Crystal record: Mg2NiAg3 (R-3m)

Mg2NiAg3 was built from Mg2NiCu3 (R-3m) by replacing Cu by Ag.

Method
We optimised the atoms and lattice with plane-wave r2SCAN in our DFT code, keeping the symmetry. For comparison we relaxed it with the hybrid HSE06 (our DFT code) and PBEsol (our DFT code).

Computing times, on virtual CPUs of a shared AMD EPYC server
Method | k-points | One run
r2SCAN (our DFT code) | 9×9×9 | 55 s on 1 CPU
PBEsol (our DFT code) | 9×9×9 | 36 s on 1 CPU
revTPSS (VASP) | 9×9×9 | not given
TM (VASP) | 9×9×9 | not given
HSE06 (our DFT code) | 7×7×7 | 45 s on 6 CPUs
One run is the wall time to compute the 6-atom cell from scratch, at fixed geometry with those k-points, plus any analysis of its bands, orbitals and charges, which differs between methods.

A machine-learned potential finds that this structure, once disturbed, distorts and gains at least 12 meV per atom. The properties listed below are for a state with no moment on Ni. HSE06 tends to make a metal's bands too wide and its moments too large, so a GGA is often nearer to measurement. The density of states is a broadened average over interpolated bands, and can be 20% or more from the value at the Fermi level itself.

Structure
The crystal is trigonal (R-3m). Its primitive cell in extended XYZ format, in Å:
6
Lattice="2.6921 1.5543 4.1968 -2.6921 1.5543 4.1968 0 -3.1085 4.1968" pbc="T T T"
Mg 0 0 4.666
Mg 0 0 7.924
Ni 0 0 0
Ag 0 -1.554 2.098
Ag 1.346 0.777 2.098
Ag -1.346 0.777 2.098

Stability
At 0 K, r2SCAN finds it unstable, with imaginary vibration at the zone centre (down to 27i cm⁻¹).

Properties
Property | Method and value
Formation energy (eV/atom) | r2SCAN gives 0.014, HSE06 gives 0.001, PBEsol gives −0.045
Volume per atom (Å³) | r2SCAN gives 17.56, HSE06 gives 17.93, PBEsol gives 17.22
Bulk modulus (GPa) | HSE06 gives 80, PBEsol gives 95
Density of states at E_F (states/eV per atom) | r2SCAN gives 0.41, HSE06 gives 0.32, PBEsol gives 0.45
Shear modulus (GPa) | PBEsol gives 35
Debye temperature from elasticity (K) | PBEsol gives 290

It has no band gap in r2SCAN. It has none in HSE06 either.